Relaxed structures: BP

In BP at 10 GPa, every B atom was replaced by Al, Ga or In. Each began in the structure of BP, and the atoms and the lattice relaxed at 10 GPa within its symmetry.

AlP (P63mc), at 10 GPa, relaxed in LDA (VASP):
{"group": "P6_3mc", "cell": {"a": 3.723, "c": 6.126}, "sites": [["Al", "2b", "1/3", "2/3", 0.0005], ["P", "2b", "1/3", "2/3", 0.3745]]}

GaP (P63mc), at 10 GPa, relaxed in LDA (VASP):
{"group": "P6_3mc", "cell": {"a": 3.685, "c": 6.094}, "sites": [["Ga", "2b", "1/3", "2/3", 0.0011], ["P", "2b", "1/3", "2/3", 0.3739]]}

InP (P63mc), at 10 GPa, relaxed in LDA (VASP):
{"group": "P6_3mc", "cell": {"a": 3.962, "c": 6.534}, "sites": [["In", "2b", "1/3", "2/3", 0.001], ["P", "2b", "1/3", "2/3", 0.374]]}
